Relaxed structures from a DFT study of Si on O's site in Y3Al5O12 (Ia-3d)

They can include metastable forms and reference structures, such as a clean host or a free molecule. Learned potentials proposed many of the starting structures, and made any amorphous part.

A periodic cell (Al20O47SiY12, charge +2), relaxed in r2SCAN:
80
Lattice="6.0052 6.0052 -6.0052 6.0052 6.0052 6.0052 6.0052 -6.0052 -6.0052" pbc="T T T"
O 11.631 0.588 -10.256
Al 10.473 -0.014 -9.092
Al 9.212 2.907 -8.992
Al 9.052 -2.891 -8.885
O 13.254 2.348 -8.604
O 9.315 1.159 -8.433
Al 12.095 2.948 -7.429
O 8.436 3.372 -7.265
O 7.797 -0.338 -6.558
O 6.582 -4.248 -6.398
O 12.632 4.234 -6.333
Al 11.934 -0.056 -6.192
O 11.468 1.759 -6.245
Al 8.976 4.524 -6.051
Al 6.007 -0.009 -5.966
Y 8.957 1.533 -5.968
Y 14.967 4.521 -6.012
Al 9.006 -1.462 -5.933
O 6.596 1.793 -5.598
O 7.761 5.631 -5.427
O 10.258 -0.319 -5.34
O 13.77 6.404 -5.347
O 8.358 -2.618 -4.774
O 9.525 3.414 -4.786
O 14.223 2.33 -4.683
Y 6.014 -3.008 -4.483
Al 5.979 3.011 -4.476
Y 11.766 3.227 -4.461
O 6.336 -0.597 -4.183
O 11.601 5.486 -4.209
O 15.347 4.754 -3.667
O 8.61 1.231 -3.598
O 9.346 7.241 -3.62
O 4.748 2.425 -3.341
O 7.183 3.62 -3.346
Al 8.952 -2.986 -2.995
Al 7.487 0.007 -2.989
Y 4.49 0.062 -2.985
Al 8.929 3.029 -2.969
Y 13.478 5.936 -2.966
Y 7.487 5.993 -3.043
Al 10.468 6.052 -2.986
Y 10.498 0.088 -2.937
O 4.889 -2.537 -2.558
O 10.652 2.494 -2.555
O 13.216 3.722 -2.599
O 8.62 -1.192 -2.37
O 2.554 1.335 -2.408
O 9.351 4.828 -2.386
O 5.567 5.38 -1.859
O 6.369 0.628 -1.769
O 11.648 6.646 -1.798
Y 6.011 2.984 -1.486
Al 11.994 2.986 -1.511
Y 11.853 8.938 -1.419
O 8.332 2.646 -1.174
O 3.616 3.429 -1.154
O 9.53 8.638 -1.156
O 4.192 -0.342 -0.627
O 10.19 0.332 -0.628
O 7.735 6.297 -0.615
O 11.426 4.222 -0.358
Al 5.99 0.033 -0.007
Y 2.946 1.51 0.011
Al 8.988 1.484 -0.008
Y 9.099 4.464 -0.017
Al 8.955 7.423 -0.036
Al 11.996 11.981 -0.015
O 5.361 1.786 0.366
O 6.511 4.272 0.42
O 11.346 10.204 0.395
O 10.225 6.389 0.565
O 9.672 2.539 1.205
Al 5.833 3.021 1.477
O 9.004 4.626 2.346
Si 7.321 7.163 2.418
O 7.171 2.896 2.644
O 4.684 3.603 2.654
Al 7.359 4.803 2.808
O 6.332 5.225 4.2

A periodic cell (Al20O47SiY12, charge +6), relaxed in HSE06:
80
Lattice="6.0052 6.0052 -6.0052 6.0052 6.0052 6.0052 6.0052 -6.0052 -6.0052" pbc="T T T"
O 11.598 0.625 -10.276
Al 10.447 0.026 -9.083
Al 14.961 2.956 -9.007
O 13.224 2.324 -8.705
O 9.393 1.266 -8.378
Al 12.035 2.958 -7.568
O 8.282 3.714 -7.307
O 7.805 -0.372 -6.665
O 12.623 4.235 -6.494
O 11.514 1.74 -6.323
Al 8.987 -1.532 -6.071
Y 14.96 4.505 -6.076
Al 6.037 0.016 -5.998
Y 9.018 1.46 -6.049
Al 17.871 5.991 -5.962
Al 9.024 4.559 -5.907
O 6.659 1.797 -5.661
O 10.259 -0.375 -5.46
O 7.747 5.744 -5.529
O 13.793 6.399 -5.487
O 8.427 -2.67 -4.815
O 14.308 2.597 -4.755
O 9.593 3.318 -4.833
Y 11.992 3.202 -4.661
Y 6.032 -2.965 -4.554
Al 6.006 3.036 -4.571
O 11.729 5.41 -4.306
O 6.397 -0.579 -4.238
O 15.274 4.845 -3.653
O 8.684 1.185 -3.62
O 9.377 7.05 -3.587
O 4.769 2.442 -3.429
O 7.23 3.692 -3.442
O 13.245 8.457 -3.357
Y 4.588 0.085 -3.167
Y 10.392 -0.221 -3.121
Al 8.838 2.936 -3.123
Al 15.079 3.126 -3.075
Al 10.592 5.919 -3.065
Y 7.416 6.069 -3.112
Y 13.53 6.199 -3.116
Al 7.5 0.001 -3.008
O 11.338 1.866 -2.869
O 4.827 -2.455 -2.69
O 13.136 3.277 -2.516
O 10.043 4.297 -2.488
O 8.593 -1.256 -2.432
O 2.39 1.053 -2.293
Si 12.817 1.523 -2.1
O 6.357 0.679 -1.854
O 5.582 5.348 -1.937
O 11.664 6.551 -1.829
Al 11.467 3.441 -1.687
Y 6.002 2.998 -1.536
Y 11.828 8.787 -1.51
O 8.455 2.683 -1.306
O 3.592 3.314 -1.275
O 9.545 8.609 -1.232
O 4.198 -0.364 -0.654
O 10.188 0.318 -0.695
O 7.779 6.303 -0.696
O 12.424 1.85 -0.545
Al 5.948 5.923 -0.294
O 11.335 4.306 -0.236
Al 6.046 0.034 -0.106
Al 9.004 1.491 -0.108
Al 8.929 7.493 -0.011
Y 3.197 1.525 0.116
Y 8.971 4.516 0.103
O 11.409 10.214 0.248
O 5.436 1.813 0.351
O 6.573 4.292 0.373
O 10.203 6.433 0.586
O 9.624 2.569 1.134
Al 6.028 3.032 1.487
O 8.771 4.738 2.342
O 4.772 3.547 2.632
Al 9.131 2.936 2.864
Al 7.992 5.215 3.778
O 6.375 5.785 4.007

A periodic cell (Al20O47SiY12, charge +5, net moment 1 μB), relaxed in HSE06:
80
Lattice="6.0052 6.0052 -6.0052 6.0052 6.0052 6.0052 6.0052 -6.0052 -6.0052" pbc="T T T"
Al 11.944 0.045 -11.79
O 11.574 0.624 -10.133
Al 10.476 -0.099 -8.976
Al 9.246 2.688 -9.018
O 13.21 2.4 -8.632
O 9.289 1.075 -8.356
Al 12.032 2.995 -7.48
O 8.455 3.641 -7.389
O 7.781 -0.404 -6.586
O 6.562 -4.288 -6.372
O 11.368 1.791 -6.359
O 12.655 4.199 -6.327
Al 11.936 -0.021 -6.074
Al 6.028 -0.072 -5.97
Y 14.981 4.545 -6.027
Al 9.02 4.583 -5.966
Al 12.034 6.041 -5.963
Al 9.012 -1.487 -5.942
Y 8.955 1.467 -5.948
O 6.634 1.777 -5.624
O 7.743 5.653 -5.417
O 10.206 -0.325 -5.341
O 13.822 6.382 -5.313
O 8.385 -2.622 -4.759
O 9.534 3.37 -4.823
Y 6.051 -2.974 -4.511
Al 6.022 3.008 -4.485
Y 11.782 3.112 -4.52
O 6.352 -0.613 -4.168
O 11.613 5.376 -4.215
O 12.325 0.712 -4.076
O 15.374 4.697 -3.651
O 8.628 1.208 -3.608
O 9.361 7.24 -3.572
O 4.794 2.389 -3.34
O 7.204 3.622 -3.345
Al 8.938 -2.967 -3.001
Al 7.504 0.005 -2.977
Y 10.441 0.06 -2.972
Al 8.952 3.002 -2.984
Y 13.464 5.783 -2.951
Y 7.48 6.01 -2.96
Al 10.471 5.989 -3.027
Y 4.601 0.022 -2.914
Al 3.112 3.081 -2.838
O 13.222 3.534 -2.681
O 4.776 -2.426 -2.634
O 10.737 2.405 -2.627
O 8.638 -1.19 -2.36
O 9.351 4.79 -2.399
O 2.582 1.306 -2.337
O 5.601 5.353 -1.778
O 11.649 6.567 -1.828
O 6.395 0.61 -1.743
Al 11.995 2.944 -1.506
Y 6.048 2.996 -1.459
Y 11.693 8.71 -1.407
O 8.393 2.612 -1.195
O 9.509 8.66 -1.179
O 3.639 3.388 -1.131
O 4.23 -0.315 -0.585
O 10.247 0.333 -0.598
O 7.749 6.319 -0.611
O 11.431 4.18 -0.376
Y 9.055 4.473 -0.105
Al 9.024 7.389 -0.132
Al 9.008 1.495 0.014
Y 3.006 1.522 0.092
O 11.429 10.211 0.304
O 5.421 1.797 0.442
O 6.564 4.275 0.394
O 10.269 6.354 0.505
O 9.602 2.654 1.233
O 8.348 8.171 1.339
Al 5.926 3.086 1.497
O 8.489 5.344 2.208
Si 7.863 6.898 2.286
O 7.28 2.857 2.692
O 4.782 3.659 2.721
Al 7.486 4.51 3.407

A periodic cell (Al20O47SiY12, charge +4), relaxed in HSE06:
80
Lattice="6.0052 6.0052 -6.0052 6.0052 6.0052 6.0052 6.0052 -6.0052 -6.0052" pbc="T T T"
O 11.62 0.636 -10.225
Al 10.478 0.091 -9.034
Al 9.255 -2.725 -8.949
O 13.231 2.392 -8.648
O 9.378 1.31 -8.367
Al 12.055 3.009 -7.505
O 8.37 3.723 -7.326
O 7.824 -0.354 -6.685
O 6.577 -4.255 -6.369
O 11.422 1.822 -6.307
O 12.644 4.233 -6.349
Al 11.951 -0.014 -6.194
Al 9.018 -1.457 -5.986
Y 8.961 1.505 -5.998
Y 14.974 4.567 -6.045
Al 17.941 6.012 -5.96
Al 9.013 4.597 -5.916
O 6.649 1.823 -5.661
O 10.254 -0.294 -5.383
O 7.76 5.687 -5.409
O 13.775 6.424 -5.396
O 8.401 -2.591 -4.793
O 9.505 3.377 -4.802
Y 11.664 3.278 -4.575
Y 6.048 -2.989 -4.522
Al 6.027 3.014 -4.499
O 6.406 -0.588 -4.252
O 11.636 5.444 -4.175
O 8.639 1.224 -3.62
O 15.28 4.907 -3.613
O 9.357 7.239 -3.603
Si 13.467 1.513 -3.494
O 7.205 3.624 -3.354
O 4.797 2.429 -3.331
O 13.225 8.506 -3.333
Al 3.125 -3.022 -3.108
Y 4.59 -0.009 -3.09
Y 13.47 6.266 -3.059
Al 8.97 -2.975 -3.008
Al 7.518 0.014 -3.014
Y 10.493 -0.005 -2.999
Al 8.936 2.997 -2.965
Y 7.488 6.01 -3.033
Al 10.474 6.038 -2.965
O 10.736 2.413 -2.663
O 13.28 3.096 -2.716
O 4.841 -2.382 -2.638
O 8.647 -1.186 -2.383
O 9.354 4.805 -2.404
O 2.502 0.884 -2.34
O 5.576 5.402 -1.852
O 6.368 0.618 -1.81
O 11.631 6.662 -1.795
Al 11.929 2.917 -1.475
Y 6.058 2.99 -1.47
Y 11.822 8.966 -1.459
O 8.363 2.657 -1.199
O 3.599 3.383 -1.194
O 9.543 8.67 -1.168
O 4.231 -0.33 -0.551
O 10.175 0.359 -0.627
O 7.747 6.381 -0.576
O 11.453 4.223 -0.426
Al 9.039 7.438 -0.05
Al 6.016 0.072 -0.027
Al 8.997 1.515 -0.024
Y 9.01 4.502 -0.011
Al 12.044 5.989 -0.038
Y 3.027 1.545 0.105
O 5.418 1.832 0.39
O 6.556 4.309 0.39
O 11.323 10.214 0.422
O 10.263 6.353 0.566
O 9.667 2.611 1.168
O 8.48 8.354 1.413
Al 5.983 3.074 1.519
O 8.731 4.723 2.312
O 4.74 3.62 2.641
Al 7.83 5.173 3.713
O 6.219 5.307 4.248

A periodic cell (Al20O47SiY12, charge +3, net moment 1 μB), relaxed in HSE06:
80
Lattice="6.0052 6.0052 -6.0052 6.0052 6.0052 6.0052 6.0052 -6.0052 -6.0052" pbc="T T T"
O 11.633 0.628 -10.238
Al 10.486 0.044 -9.056
Al 9.055 -2.793 -8.947
O 13.243 2.404 -8.64
O 9.369 1.24 -8.369
Al 12.055 2.991 -7.485
O 8.363 3.669 -7.263
O 7.826 -0.329 -6.617
O 6.615 -4.223 -6.389
O 12.618 4.256 -6.367
O 11.473 1.795 -6.276
Al 9.021 -1.46 -5.984
Al 6.029 -0.017 -6.026
Y 8.991 1.513 -5.983
Y 14.99 4.558 -6.042
Al 9.053 4.579 -5.886
O 6.618 1.81 -5.645
O 10.272 -0.315 -5.387
O 7.781 5.682 -5.437
O 13.781 6.402 -5.409
O 8.402 -2.583 -4.781
O 9.571 3.375 -4.781
O 14.313 2.372 -4.685
Y 6.028 -2.995 -4.516
Al 5.973 3.009 -4.503
Y 11.793 3.269 -4.491
O 6.389 -0.591 -4.23
O 11.586 5.493 -4.241
O 15.339 4.849 -3.666
O 8.655 1.22 -3.624
O 9.348 7.245 -3.612
O 4.706 2.423 -3.363
O 7.188 3.604 -3.374
O 13.231 8.452 -3.332
Al 3.11 -3.086 -3.1
Y 4.574 0.023 -3.1
Al 8.981 -2.965 -3.01
Al 7.524 0.017 -3.016
Y 10.523 0.02 -2.997
Al 8.959 2.999 -2.966
Y 7.487 6.004 -3.032
Al 10.47 6.043 -2.983
Y 13.474 6.091 -3.021
O 13.234 3.641 -2.667
O 4.832 -2.456 -2.621
O 10.749 2.427 -2.623
O 8.664 -1.175 -2.388
O 9.356 4.803 -2.42
O 5.582 5.386 -1.853
O 6.365 0.633 -1.825
O 11.623 6.626 -1.789
Y 6.015 2.995 -1.499
Al 12.017 2.992 -1.516
Y 11.867 8.948 -1.478
O 8.357 2.655 -1.208
O 3.566 3.369 -1.201
O 9.568 8.671 -1.184
O 4.168 -0.307 -0.657
O 7.772 6.355 -0.694
O 10.189 0.36 -0.632
O 11.429 4.222 -0.383
Al 5.972 5.968 -0.178
Al 9.019 7.439 -0.094
Al 11.95 0.021 0.02
Al 6.013 0.072 -0.041
Al 8.992 1.507 -0.037
Y 9.011 4.49 0
Y 3.011 1.559 0.105
O 5.403 1.831 0.365
O 6.582 4.268 0.364
O 11.344 10.222 0.388
O 10.23 6.367 0.573
O 9.655 2.592 1.167
Al 6.009 3.042 1.515
Si 7.41 7.104 2.131
O 8.774 4.673 2.397
O 4.764 3.61 2.633
O 8.421 6.97 3.518
Al 7.909 5.186 3.811
O 6.262 5.322 4.234

A periodic cell (Al20O47SiY12, charge +2), relaxed in HSE06:
80
Lattice="6.0052 6.0052 -6.0052 6.0052 6.0052 6.0052 6.0052 -6.0052 -6.0052" pbc="T T T"
Al 11.994 -0.012 -11.988
O 11.674 0.63 -10.279
Al 10.512 0.017 -9.11
O 9.415 1.212 -8.419
O 13.072 2.271 -8.387
Al 11.929 3.35 -7.536
O 8.422 3.338 -7.219
Al 12.415 0.863 -6.918
O 7.856 -0.374 -6.534
O 6.623 -4.236 -6.373
O 11.257 2.143 -6.447
O 12.651 4.356 -6.327
Al 6.049 -0.02 -5.957
Y 9.005 1.503 -5.976
Al 9.031 4.475 -6.031
Al 8.991 -1.553 -5.891
Y 14.976 4.502 -5.923
O 6.633 1.779 -5.599
O 7.81 5.601 -5.448
O 13.778 6.419 -5.334
O 10.237 -0.455 -5.155
O 14.324 2.561 -4.805
O 9.575 3.367 -4.762
O 8.359 -2.711 -4.705
Y 5.999 -3.045 -4.5
Al 5.981 2.964 -4.468
Y 11.917 3.213 -4.485
O 6.379 -0.625 -4.198
O 11.638 5.445 -4.182
O 8.642 1.181 -3.564
O 15.365 4.776 -3.603
O 9.35 7.177 -3.561
O 4.744 2.405 -3.332
O 7.212 3.536 -3.336
O 13.215 8.349 -3.297
Y 7.604 5.782 -3.239
Y 4.451 0.034 -3.037
Al 7.468 0.004 -2.984
Al 9.015 2.928 -2.98
Al 14.961 2.989 -2.985
Al 10.516 5.998 -2.93
Y 13.531 6.016 -2.942
Al 9.003 8.95 -2.926
Y 10.4 -0.057 -2.766
O 4.758 -2.259 -2.731
O 10.863 2.281 -2.669
O 13.201 3.638 -2.641
O 8.546 -1.266 -2.351
O 2.534 1.194 -2.405
O 9.462 4.677 -2.43
O 5.744 5.527 -1.941
O 6.34 0.653 -1.788
O 11.653 6.586 -1.724
Y 5.979 2.993 -1.479
Al 12.028 2.962 -1.504
Y 12.018 9.003 -1.432
O 8.406 2.636 -1.184
O 3.595 3.379 -1.158
O 9.668 8.707 -1.159
O 8.129 6.393 -0.897
O 4.227 -0.388 -0.607
O 10.177 0.348 -0.54
O 11.426 4.179 -0.356
Al 6.005 0.069 0.021
Y 2.983 1.475 -0.01
Al 8.979 1.512 0.048
Y 9.123 4.494 -0.044
Al 9.134 7.523 0.009
O 5.346 1.775 0.375
O 11.401 10.213 0.446
O 6.559 4.106 0.499
O 10.272 6.365 0.661
Si 5.973 5.639 0.952
O 9.618 2.646 1.225
Al 5.957 2.845 1.608
O 8.592 4.788 2.379
O 4.767 3.538 2.697
Al 8.994 3.004 2.993
Al 7.426 5.904 3.075
O 6.327 5.354 4.319

A periodic cell (Al20O47SiY12, charge +1, net moment 1 μB), relaxed in HSE06:
80
Lattice="6.0052 6.0052 -6.0052 6.0052 6.0052 6.0052 6.0052 -6.0052 -6.0052" pbc="T T T"
Al 11.988 -0.001 -11.987
O 11.629 0.611 -10.246
Al 10.471 -0.026 -9.087
Al 9.052 2.964 -9.015
O 13.251 2.423 -8.662
O 9.351 1.18 -8.458
Al 12.04 3.04 -7.545
O 8.405 3.377 -7.224
O 7.801 -0.357 -6.632
O 11.251 1.887 -6.492
O 6.606 -4.24 -6.407
O 12.677 4.231 -6.376
Al 11.899 0.05 -6.203
Al 9.004 -1.475 -5.994
Al 6.021 -0.027 -6.019
Y 8.965 1.51 -6.011
Al 8.978 4.514 -6.008
Y 15.023 4.527 -6.01
O 6.598 1.789 -5.635
O 10.225 -0.326 -5.407
O 7.799 5.669 -5.413
O 13.81 6.378 -5.401
O 8.418 -2.617 -4.794
O 9.484 3.39 -4.767
O 14.277 2.273 -4.736
Y 11.663 3.318 -4.571
Y 6.023 -3.004 -4.544
Al 5.984 2.994 -4.5
Si 13.019 1.063 -4.328
O 6.418 -0.605 -4.236
O 11.627 5.518 -4.207
O 15.339 4.729 -3.662
O 8.656 1.213 -3.608
O 9.375 7.248 -3.578
O 4.753 2.396 -3.386
O 7.183 3.604 -3.355
O 13.223 8.419 -3.375
Al 9.013 -2.967 -3.014
Y 4.576 -0.028 -3.028
Al 7.536 0.003 -3.013
Y 10.547 0.034 -3.004
Al 8.947 2.996 -2.965
Y 7.505 6.005 -3.049
Al 10.49 6.047 -2.961
Y 13.5 6.01 -3.001
Al 3.004 2.977 -2.908
O 4.845 -2.395 -2.69
O 13.207 3.59 -2.706
O 10.734 2.419 -2.636
O 8.692 -1.181 -2.401
O 9.374 4.795 -2.417
O 2.833 1.16 -2.154
O 5.598 5.398 -1.868
O 6.392 0.61 -1.805
O 11.641 6.624 -1.772
Y 5.984 3.014 -1.51
Al 12.015 2.968 -1.547
Y 12.005 8.995 -1.497
O 8.365 2.645 -1.197
O 3.617 3.416 -1.195
O 9.623 8.684 -1.187
O 7.822 6.372 -0.754
O 10.201 0.356 -0.619
O 4.275 -0.441 -0.536
O 11.436 4.197 -0.399
Al 9.077 7.432 -0.12
Al 6.04 0.056 -0.025
Al 9.004 1.507 -0.01
Y 8.978 4.488 0.022
Y 3.079 1.519 0.069
O 6.584 4.267 0.335
O 5.42 1.823 0.352
O 11.374 10.218 0.4
O 10.234 6.321 0.577
O 9.622 2.634 1.19
Al 6.022 3.045 1.495
O 8.743 4.728 2.506
O 4.801 3.633 2.63
Al 7.724 5.837 3.417
O 6.338 5.299 4.308

A periodic cell (Al20O47SiY12), relaxed in HSE06:
80
Lattice="6.0052 6.0052 -6.0052 6.0052 6.0052 6.0052 6.0052 -6.0052 -6.0052" pbc="T T T"
Al 11.992 -0.006 -11.987
O 11.629 0.61 -10.246
Al 10.48 -0.034 -9.08
Al 9.056 2.956 -9.008
O 13.255 2.441 -8.668
O 9.359 1.174 -8.46
Al 12.045 3.042 -7.539
O 8.412 3.349 -7.217
O 7.806 -0.347 -6.622
O 11.261 1.892 -6.494
O 6.608 -4.238 -6.403
O 12.673 4.244 -6.377
Al 11.963 0.021 -6.177
Al 9.009 -1.478 -6.002
Al 6.016 -0.024 -6.013
Y 8.999 1.5 -6.002
Al 8.977 4.505 -6.017
Y 15.024 4.526 -6.023
O 6.594 1.785 -5.632
O 10.237 -0.347 -5.42
O 7.803 5.663 -5.416
O 13.814 6.383 -5.409
O 8.42 -2.616 -4.801
O 9.485 3.39 -4.769
O 14.241 2.31 -4.732
Y 6.024 -2.999 -4.543
Al 5.976 2.987 -4.503
Y 11.672 3.316 -4.547
Si 12.921 1.063 -4.299
O 6.421 -0.6 -4.23
O 11.634 5.542 -4.201
O 15.346 4.732 -3.667
O 8.666 1.217 -3.613
O 9.376 7.257 -3.59
O 4.742 2.39 -3.396
O 7.176 3.598 -3.362
O 13.225 8.41 -3.374
Y 7.508 6.006 -3.054
Al 9.021 -2.958 -3.012
Y 4.57 -0.031 -3.027
Al 7.556 0 -3.012
Y 10.623 0.108 -3.025
Al 8.941 3.01 -2.96
Y 13.505 6.005 -2.994
Al 10.486 6.056 -2.959
Al 2.978 2.971 -2.928
O 4.851 -2.4 -2.69
O 13.212 3.651 -2.669
O 10.677 2.486 -2.575
O 8.706 -1.18 -2.397
O 9.369 4.804 -2.435
O 2.828 1.155 -2.168
O 5.604 5.388 -1.862
O 6.396 0.607 -1.81
O 11.64 6.621 -1.766
Y 5.98 3.001 -1.518
Al 12.017 2.971 -1.549
Y 12.001 8.991 -1.495
O 8.347 2.647 -1.196
O 3.608 3.407 -1.208
O 9.614 8.67 -1.173
O 7.854 6.359 -0.855
O 10.213 0.364 -0.617
O 4.272 -0.444 -0.543
O 11.445 4.204 -0.384
Al 9.024 7.428 -0.093
Al 6.041 0.051 -0.024
Al 9.01 1.514 -0.019
Y 8.948 4.503 0.037
Y 3.071 1.515 0.055
O 5.406 1.809 0.345
O 6.599 4.202 0.3
O 11.37 10.215 0.405
O 10.216 6.326 0.587
O 9.622 2.635 1.189
Al 6.023 3.025 1.49
O 8.753 4.711 2.532
O 4.81 3.615 2.63
Al 7.701 5.843 3.382
O 6.359 5.269 4.331

A periodic cell (Al20O47SiY12, charge -1, net moment 1 μB), relaxed in HSE06:
80
Lattice="6.0052 6.0052 -6.0052 6.0052 6.0052 6.0052 6.0052 -6.0052 -6.0052" pbc="T T T"
Al 11.991 -0.013 -11.972
O 11.637 0.627 -10.241
Al 10.485 0.002 -9.068
Al 9.05 2.954 -8.985
O 13.244 2.433 -8.683
O 9.353 1.192 -8.439
Al 12.039 3.025 -7.546
O 8.41 3.337 -7.188
O 7.77 -0.354 -6.633
O 11.257 1.846 -6.532
O 6.612 -4.24 -6.396
O 12.642 4.226 -6.385
Al 11.887 0.009 -6.225
Al 8.966 -1.502 -6.035
Y 8.986 1.486 -5.987
Al 9.001 4.49 -5.996
Y 15.018 4.497 -6.003
O 6.581 1.777 -5.631
O 10.183 -0.373 -5.48
O 7.812 5.647 -5.409
O 13.803 6.381 -5.41
O 8.401 -2.63 -4.81
O 14.501 2.662 -4.786
O 9.546 3.363 -4.772
Y 6.011 -2.998 -4.538
Al 5.98 2.978 -4.492
Y 11.779 3.234 -4.531
Si 12.798 0.843 -4.317
O 6.407 -0.6 -4.227
O 11.642 5.504 -4.202
O 8.656 1.209 -3.606
O 15.353 4.798 -3.619
O 9.38 7.238 -3.611
O 4.786 2.372 -3.356
O 7.202 3.583 -3.371
O 13.206 8.409 -3.362
Y 7.521 5.987 -3.063
Al 9.012 -2.985 -3.001
Y 4.553 -0.019 -3.025
Al 7.543 -0.012 -3.008
Y 10.581 0.06 -2.969
Al 2.991 2.992 -2.988
Al 8.975 3.006 -2.959
Al 10.488 6.035 -2.971
Y 13.502 6.004 -2.994
O 4.85 -2.405 -2.687
O 13.204 3.636 -2.656
O 10.707 2.452 -2.576
O 9.38 4.782 -2.454
O 8.671 -1.207 -2.393
O 2.809 1.151 -2.177
O 5.609 5.363 -1.888
O 6.391 0.595 -1.802
O 11.63 6.612 -1.773
Y 5.997 2.97 -1.52
Al 12.01 2.977 -1.529
Y 11.968 8.978 -1.484
O 8.359 2.651 -1.193
O 3.595 3.385 -1.222
O 9.611 8.639 -1.204
O 7.884 6.367 -0.929
O 4.258 -0.433 -0.554
O 10.222 0.374 -0.598
O 11.428 4.201 -0.371
Al 6.028 0.022 -0.014
Y 3.063 1.509 0.043
Al 9.006 1.514 -0.011
Al 11.99 5.981 -0.009
Al 8.953 7.465 -0.014
Y 8.887 4.54 0.084
O 6.582 4.17 0.28
O 5.4 1.792 0.35
O 11.366 10.21 0.431
O 10.198 6.335 0.6
O 9.601 2.635 1.206
Al 6.005 3.02 1.493
O 4.794 3.608 2.63
O 8.756 4.691 2.575
Al 7.683 5.836 3.391
O 6.363 5.254 4.376

A periodic cell (Al20O47SiY12, charge -2), relaxed in HSE06:
80
Lattice="6.0052 6.0052 -6.0052 6.0052 6.0052 6.0052 6.0052 -6.0052 -6.0052" pbc="T T T"
Al 11.996 -0.008 -11.98
O 11.64 0.639 -10.232
Al 9.023 -2.981 -8.994
Al 10.496 0.045 -9.034
Al 9.037 2.967 -8.978
Al 15.005 2.999 -8.986
O 13.227 2.421 -8.678
O 9.345 1.224 -8.424
Al 12.026 3.004 -7.533
O 8.389 3.339 -7.191
O 7.742 -0.354 -6.644
O 11.199 1.838 -6.542
O 6.614 -4.237 -6.398
O 12.643 4.21 -6.381
Al 11.823 -0.054 -6.171
Al 8.914 -1.521 -6.043
Y 8.97 1.487 -5.992
Al 8.988 4.487 -6.005
Y 15.047 4.511 -6.029
O 6.568 1.78 -5.626
O 10.118 -0.404 -5.477
O 7.808 5.647 -5.414
O 13.807 6.391 -5.417
O 8.373 -2.647 -4.809
O 14.788 2.818 -4.774
O 9.532 3.358 -4.782
Y 6.006 -3 -4.535
Al 5.967 2.98 -4.484
Y 11.77 3.226 -4.53
Si 12.84 0.891 -4.403
O 6.411 -0.602 -4.232
O 11.649 5.514 -4.204
O 8.656 1.205 -3.611
O 15.367 4.856 -3.552
O 9.375 7.232 -3.625
O 7.207 3.585 -3.375
O 13.198 8.407 -3.356
O 4.833 2.359 -3.302
Y 4.542 -0.014 -3.028
Al 7.552 -0.022 -3.013
Y 10.631 0.048 -3.04
Al 8.983 2.998 -2.971
Y 7.526 5.974 -3.05
Al 10.488 6.041 -2.974
Y 13.51 6.008 -3
O 4.848 -2.399 -2.68
O 13.21 3.653 -2.657
O 10.715 2.444 -2.589
O 9.407 4.761 -2.49
O 8.678 -1.218 -2.411
O 2.806 1.14 -2.17
O 5.602 5.362 -1.865
O 6.405 0.572 -1.795
O 11.624 6.619 -1.775
Y 6.028 2.946 -1.514
Al 12.017 2.972 -1.541
Y 11.939 8.976 -1.478
O 8.373 2.652 -1.201
O 3.583 3.378 -1.213
O 9.574 8.614 -1.207
O 7.934 6.324 -0.971
O 10.24 0.395 -0.599
O 4.265 -0.45 -0.544
O 11.426 4.196 -0.38
Al 6.034 0.012 -0.012
Y 3.059 1.498 0.033
Al 9.017 1.522 -0.012
Al 11.967 5.986 -0.01
Y 8.876 4.575 0.095
Al 8.855 7.471 0.092
O 6.578 4.128 0.273
O 5.394 1.775 0.352
O 11.385 10.223 0.432
O 10.203 6.337 0.619
O 9.599 2.637 1.213
Al 5.999 3.003 1.496
O 4.782 3.587 2.624
O 8.748 4.694 2.574
Al 7.649 5.862 3.332
O 6.362 5.259 4.365

A periodic cell (Al20O47SiY12, charge +6), relaxed in DD-RSH-CAM:
80
Lattice="6.0052 6.0052 -6.0052 6.0052 6.0052 6.0052 6.0052 -6.0052 -6.0052" pbc="T T T"
O 11.593 0.619 -10.269
Al 10.445 0.035 -9.077
Al 14.957 2.965 -9.004
O 13.226 2.336 -8.708
O 9.385 1.273 -8.391
Al 12.037 2.957 -7.568
O 8.285 3.737 -7.316
O 7.809 -0.372 -6.638
O 12.611 4.228 -6.489
O 11.521 1.744 -6.327
Al 8.989 -1.534 -6.067
Y 14.951 4.507 -6.08
Al 6.04 0.01 -6
Y 9.013 1.454 -6.048
Al 9.014 4.563 -5.917
Al 17.867 5.988 -5.946
O 6.638 1.797 -5.663
O 10.258 -0.371 -5.471
O 7.747 5.744 -5.518
O 13.793 6.401 -5.511
O 8.444 -2.674 -4.813
O 14.331 2.611 -4.757
O 9.565 3.316 -4.846
Y 11.979 3.204 -4.659
Y 6.035 -2.962 -4.559
Al 6.005 3.036 -4.57
O 11.744 5.419 -4.306
O 6.387 -0.566 -4.236
O 8.68 1.184 -3.61
O 15.269 4.861 -3.636
O 9.381 7.028 -3.572
O 4.766 2.461 -3.425
O 7.224 3.675 -3.433
O 13.236 8.479 -3.358
Y 4.582 0.099 -3.174
Y 10.387 -0.217 -3.117
Al 8.834 2.934 -3.127
Al 15.081 3.149 -3.073
Al 10.605 5.904 -3.068
Y 7.41 6.079 -3.115
Y 13.53 6.228 -3.14
Al 7.494 0.002 -3.012
O 11.355 1.856 -2.867
O 4.835 -2.477 -2.696
O 13.142 3.246 -2.512
O 10.082 4.271 -2.52
O 8.589 -1.249 -2.444
O 2.383 1.023 -2.276
Si 12.818 1.513 -2.088
O 6.349 0.666 -1.86
O 5.584 5.369 -1.938
O 11.674 6.537 -1.837
Al 11.482 3.433 -1.698
Y 5.999 2.996 -1.535
Y 11.814 8.775 -1.508
O 8.477 2.687 -1.309
O 3.583 3.316 -1.271
O 9.532 8.612 -1.232
O 10.188 0.314 -0.677
O 7.777 6.304 -0.671
O 4.204 -0.36 -0.619
O 12.426 1.836 -0.541
Al 5.944 5.927 -0.301
O 11.35 4.3 -0.247
Al 6.046 0.033 -0.109
Al 9.007 1.493 -0.113
Al 8.931 7.496 -0.009
Y 3.208 1.52 0.127
Y 8.97 4.516 0.109
O 5.448 1.819 0.35
O 11.423 10.211 0.251
O 6.559 4.29 0.368
O 10.197 6.427 0.574
O 9.608 2.573 1.128
Al 6.021 3.037 1.487
O 8.788 4.733 2.346
O 4.771 3.543 2.635
Al 9.14 2.941 2.858
Al 7.974 5.206 3.756
O 6.37 5.787 4.014
